Zn2SnMg2Se5 (I4mm)

This crystal was derived from Pb2SnHg2Se5 (I4mm; itself made from Pb4SnS5 by substitution) by replacing Hg by Mg, then replacing Pb by Zn.

Structure relaxed by r2SCAN in the program VASP. Relaxed separately: PBEsol (VASP) and the machine-learned potential MACE-MPA-0.

Computing times, on virtual CPUs of a shared Intel Xeon server
Method | k-points | One run
r2SCAN (VASP) | 7×7×7 | 4.9 min on 2 CPUs
PBEsol (VASP) | 7×7×7 | 3.1 min on 1 CPU
r2SCAN-L (VASP) | 7×7×7 | 3.5 min on 2 CPUs
r2SCAN+rVV10 (VASP) | 7×7×7 | 14 min on 2 CPUs
HSE06 (VASP) | 8×8×8 | 67 min on 16 CPUs
MACE-MPA-0 | n/a | under 1 s on 1 CPU
One run is the wall time to compute the 10-atom cell from scratch, at fixed geometry with those k-points, plus any analysis of its bands, orbitals and charges, which differs between methods. HSE06 (VASP) takes its exact exchange from every second k-point along each axis.

A machine-learned potential finds that this structure, once disturbed, distorts and gains at least 115 meV per atom. The density of states is a broadened average over interpolated bands, and can be 20% or more from the value at the Fermi level itself.

The crystal is tetragonal (I4mm). Its primitive cell in extended XYZ format, in Å:
10
Lattice="0 -3.9205 0 -3.9205 0 0 1.9603 -1.9603 -13.933" pbc="T T T"
Se -1.96 -1.96 -0.143
Se 0 -3.921 -8.293
Se -1.96 -1.96 -11.03
Se 0 -3.921 -2.998
Se -1.96 -1.96 -5.639
Sn -1.96 -1.96 -13.914
Mg -1.96 -1.96 -2.953
Mg -1.96 -1.96 -8.276
Zn 0 -3.921 -5.58
Zn 0 -3.921 -10.839

At 0 K, MACE-MPA-0 finds it unstable, with imaginary vibration at the zone centre (down to 65i cm⁻¹).

Formation energy (eV/atom): r2SCAN gives −0.824, PBEsol gives −0.709, MACE-MPA-0 gives −0.718
Volume per atom (Å³): r2SCAN gives 21.42, PBEsol gives 20.93, MACE-MPA-0 gives 22.00
Density of states at E_F (states/eV per atom): r2SCAN gives 0.15, PBEsol gives 0.17

It has no band gap in r2SCAN, and the states at the Fermi level are mainly Se p and Sn s. It has none in HSE06 either.